Relaxed structures: Lu2CoGa8

The amount of Al in Lu2CoGa8 was varied, by putting it in place of one Ga atom (site 1 of 3) in cells of 22 and 11 atoms. In each cell the atoms and the lattice relaxed.

Lu2CoGa8 (P4/mmm), relaxed in PBE (our DFT code):
{"group": "P4/mmm", "cell": {"a": 4.201, "c": 10.985}, "sites": [["Co", "1a", 0, 0, 0], ["Ga", "2e", 0, 0.5, 0.5], ["Ga", "2h", 0.5, 0.5, 0.3066], ["Ga", "4i", 0, 0.5, 0.1182], ["Lu", "2g", 0, 0, 0.3065]]}

Lu2CoGa8 (P4/mmm), relaxed in BLYP (VASP):
{"group": "P4/mmm", "cell": {"a": 4.303, "c": 11.247}, "sites": [["Co", "1a", 0, 0, 0], ["Ga", "2e", 0, 0.5, 0.5], ["Ga", "2h", 0.5, 0.5, 0.3064], ["Ga", "4i", 0, 0.5, 0.1172], ["Lu", "2g", 0, 0, 0.3051]]}

Al substituting for Ga (site 1 of 3) in Lu2CoGa8 (P4/mmm), 6.25% Al, relaxed in PBE (our DFT code):
22
Lattice="-4.1924 4.1862 0 -4.1924 -4.1862 0 4.1924 0 10.9926" pbc="T T T"
Ga -4.192 -2.093 1.293
Ga -6.289 0 1.298
Ga -2.096 0 1.306
Ga -4.192 2.093 1.293
Ga -2.096 -2.092 3.352
Lu -4.193 0 3.369
Lu 0.001 0 3.369
Ga -2.096 2.092 3.352
Ga -4.192 -2.093 5.492
Ga -2.096 0 5.491
Ga 2.096 0 5.495
Ga -4.192 2.093 5.492
Lu -4.174 0 7.607
Lu -0.019 0 7.607
Ga -2.096 -2.118 7.668
Ga -2.096 2.118 7.668
Ga 0 -2.093 9.687
Ga -2.096 0 9.693
Al 2.096 0 9.72
Ga 0 2.093 9.687
Co 0.007 0 10.986
Co 4.186 0 10.986

Al substituting for Ga (site 1 of 3) in Lu2CoGa8 (P4/mmm), 6.25% Al, relaxed in r2SCAN (our DFT code):
22
Lattice="-4.1445 4.1367 0 -4.1445 -4.1367 0 4.1445 0 10.8497" pbc="T T T"
Ga -4.145 -2.068 1.276
Ga -6.217 0 1.281
Ga -2.072 0 1.291
Ga -4.145 2.068 1.276
Ga -2.072 -2.066 3.293
Lu -4.147 0 3.33
Lu 0.002 0 3.33
Ga -2.072 2.066 3.293
Ga -4.145 -2.068 5.42
Ga -2.072 0 5.418
Ga 2.072 0 5.424
Ga -4.145 2.068 5.42
Lu -4.126 0 7.502
Lu -0.019 0 7.502
Ga -2.072 -2.092 7.583
Ga -2.072 2.092 7.583
Ga 0 -2.068 9.561
Ga -2.072 0 9.568
Al 2.072 0 9.594
Ga 0 2.068 9.561
Co 0.004 0 10.846
Co 4.14 0 10.846

Al substituting for Ga (site 1 of 3) in Lu2CoGa8 (P4/mmm), 12.5% Al, relaxed in PBE (our DFT code):
11
Lattice="4.1938 0 0 0 4.1824 0 0 0 11.0046" pbc="T T T"
Ga 2.097 0 1.306
Ga 0 2.091 1.29
Lu 0 0 3.372
Ga 2.097 2.091 3.37
Ga 2.097 0 5.494
Ga 0 2.091 5.494
Lu 0 0 7.598
Ga 2.097 2.091 7.69
Al 2.097 0 9.729
Ga 0 2.091 9.692
Co 0 0 10.992

Al substituting for Ga (site 1 of 3) in Lu2CoGa8 (P4/mmm), 12.5% Al, relaxed in BLYP (VASP):
11
Lattice="4.2864 0 0 0 4.2803 0 0 0 11.2629" pbc="T T T"
Ga 2.143 0 1.323
Ga 0 2.14 1.305
Lu 0 0 3.432
Ga 2.143 2.14 3.451
Ga 2.143 0 5.622
Ga 0 2.14 5.622
Lu 0 0 7.791
Ga 2.143 2.14 7.902
Ga 0 2.14 9.925
Al 2.143 0 9.977
Co 0 0 11.227

Al substituting for Ga (site 1 of 3) in Lu2CoGa8 (P4/mmm), 12.5% Al, relaxed in r2SCAN (our DFT code):
11
Lattice="4.1455 0 0 0 4.128 0 0 0 10.8775" pbc="T T T"
Ga 2.073 0 1.291
Ga 0 2.064 1.272
Lu 0 0 3.336
Ga 2.073 2.064 3.309
Ga 2.073 0 5.43
Ga 0 2.064 5.429
Lu 0 0 7.503
Ga 2.073 2.064 7.623
Al 2.073 0 9.619
Ga 0 2.064 9.581
Co 0 0 10.872
